Relaxed structures: ZrNbMn2

Films of ZrNbMn2 with (110) faces were cut to different thicknesses. Each has the bulk's composition, and bare surfaces. The in-plane lattice was held at the bulk's, and all atoms relaxed.

The (110) surface of ZrNbMn2 (P4/mmm), 4.3 Å film, spin-polarized, relaxed in PBEsol (VASP):
8
Lattice="6.1998 0 0 0 4.3495 0 0 0 15.1748" pbc="T T F"
Zr 0 2.175 6.338
Nb 3.1 2.175 6.445
Mn 1.654 0 6.8
Mn 4.545 0 6.8
Mn 1.654 2.175 8.375
Mn 4.545 2.175 8.375
Nb 3.1 0 8.73
Zr 0 0 8.837

The (110) surface of ZrNbMn2 (P4/mmm), 6.5 Å film, spin-polarized, relaxed in PBEsol (VASP):
12
Lattice="6.1998 0 0 0 4.3495 0 0 0 17.3496" pbc="T T F"
Zr 0 2.175 6.291
Nb 3.1 2.175 6.514
Mn 1.659 0 6.635
Mn 4.541 0 6.635
Zr 0 0 8.675
Nb 3.1 0 8.675
Mn 1.625 2.175 8.675
Mn 4.574 2.175 8.675
Mn 1.659 0 10.715
Mn 4.541 0 10.715
Nb 3.1 2.175 10.836
Zr 0 2.175 11.059

The (110) surface of ZrNbMn2 (P4/mmm), 8.7 Å film, spin-polarized, relaxed in PBEsol (VASP):
16
Lattice="6.1998 0 0 0 4.3495 0 0 0 19.5244" pbc="T T F"
Zr 0 2.175 6.306
Nb 3.1 2.175 6.55
Mn 1.681 0 6.637
Mn 4.518 0 6.637
Mn 1.618 2.175 8.617
Mn 4.582 2.175 8.617
Zr 0 0 8.652
Nb 3.1 0 8.717
Nb 3.1 2.175 10.807
Mn 1.618 0 10.907
Mn 4.582 0 10.907
Zr 0 2.175 10.872
Mn 1.681 2.175 12.887
Mn 4.518 2.175 12.887
Nb 3.1 0 12.975
Zr 0 0 13.219
